Relaxed structures: Xe

Hydrostatic pressure was applied to Xe. The atoms and the lattice relaxed at each pressure.

Xe (Fm-3m), relaxed in HSE06+D3 (VASP):
{"group": "Fm-3m", "cell": {"a": 6.615}, "sites": [["Xe", "4a", 0, 0, 0]]}

Xe (Fm-3m), relaxed in rev-vdW-DF2 (VASP):
{"group": "Fm-3m", "cell": {"a": 6.21}, "sites": [["Xe", "4a", 0, 0, 0]]}

Xe (Fm-3m), relaxed in PBEsol+D3 (GPAW):
{"group": "Fm-3m", "cell": {"a": 5.991}, "sites": [["Xe", "4a", 0, 0, 0]]}

Xe (Fm-3m), at 2 GPa, relaxed in HSE06+D3 (VASP):
{"group": "Fm-3m", "cell": {"a": 5.81}, "sites": [["Xe", "4a", 0, 0, 0]]}

Xe (Fm-3m), at 2 GPa, relaxed in rev-vdW-DF2 (VASP):
{"group": "Fm-3m", "cell": {"a": 5.693}, "sites": [["Xe", "4a", 0, 0, 0]]}

Xe (Fm-3m), at 2 GPa, relaxed in r2SCAN+D3(BJ) (VASP):
{"group": "Fm-3m", "cell": {"a": 5.725}, "sites": [["Xe", "4a", 0, 0, 0]]}

Xe (Fm-3m), at 2 GPa, relaxed in PBEsol+D3 (GPAW):
{"group": "Fm-3m", "cell": {"a": 5.612}, "sites": [["Xe", "4a", 0, 0, 0]]}

Xe (Fm-3m), at 4 GPa, relaxed in HSE06+D3 (VASP):
{"group": "Fm-3m", "cell": {"a": 5.561}, "sites": [["Xe", "4a", 0, 0, 0]]}

Xe (Fm-3m), at 4 GPa, relaxed in rev-vdW-DF2 (VASP):
{"group": "Fm-3m", "cell": {"a": 5.491}, "sites": [["Xe", "4a", 0, 0, 0]]}

Xe (Fm-3m), at 4 GPa, relaxed in r2SCAN+D3(BJ) (VASP):
{"group": "Fm-3m", "cell": {"a": 5.523}, "sites": [["Xe", "4a", 0, 0, 0]]}

Xe (Fm-3m), at 4 GPa, relaxed in PBEsol+D3 (GPAW):
{"group": "Fm-3m", "cell": {"a": 5.43}, "sites": [["Xe", "4a", 0, 0, 0]]}

Xe (Fm-3m), at 8 GPa, relaxed in HSE06+D3 (VASP):
{"group": "Fm-3m", "cell": {"a": 5.296}, "sites": [["Xe", "4a", 0, 0, 0]]}

Xe (Fm-3m), at 8 GPa, relaxed in rev-vdW-DF2 (VASP):
{"group": "Fm-3m", "cell": {"a": 5.26}, "sites": [["Xe", "4a", 0, 0, 0]]}

Xe (Fm-3m), at 8 GPa, relaxed in r2SCAN+D3(BJ) (VASP):
{"group": "Fm-3m", "cell": {"a": 5.293}, "sites": [["Xe", "4a", 0, 0, 0]]}

Xe (Fm-3m), at 8 GPa, relaxed in PBEsol+D3 (GPAW):
{"group": "Fm-3m", "cell": {"a": 5.205}, "sites": [["Xe", "4a", 0, 0, 0]]}
